Computed properties of Cu4AgAl (Pm)

This crystal was derived from Cu5Al (P2/m; itself made from Cu by substitution) by replacing 20% of the Cu by Ag in an ordered pattern.

How was it computed?
PBE: plane-wave DFT (Quantum ESPRESSO), gave the structure

Computing times, on virtual CPUs of a shared server
Method | k-points | One run
PBE (Quantum ESPRESSO) | 8×13×6 | 2.3 min on 8 CPUs
One run is the wall time to compute the 6-atom cell from scratch, at fixed geometry with those k-points, plus any analysis of its bands, orbitals and charges, which differs between methods.

The density of states is a broadened average over interpolated bands, and can be 20% or more from the value at the Fermi level itself.

Where are the atoms?
The crystal is monoclinic (Pm). Its primitive cell in POSCAR format:
Cu4AgAl
1.0
4.408 0 0.2536
0 2.8388 0
0.3579 0 6.4465
Al Ag Cu
1 1 4
Direct
0.4893 0 0.5018
0.8387 0 0.8344
0.659 0.5 0.1818
0.3382 0.5 0.8366
0.1727 0 0.1645
0.0021 0.5 0.4809

What does the calculation predict?
Property | PBE
Formation energy (eV/atom) | −0.035
Volume per atom (Å³) | 13.40
Density of states within 0.4 eV of E_F (states/eV per atom) | 0.31

It has no band gap in PBE, and the states at the Fermi level are mainly Cu p and Cu d. Local-orbital AM05 in the program SIESTA has no result, as its relaxation didn't settle in 14 steps. Local-orbital LDA in the program CP2K has no result, as it relaxes the crystal to another structure.

What is known of its stability?
Its PBE energy of mixing from Cu5Al and Ag5Al in the P2/m structure is +43 meV/atom.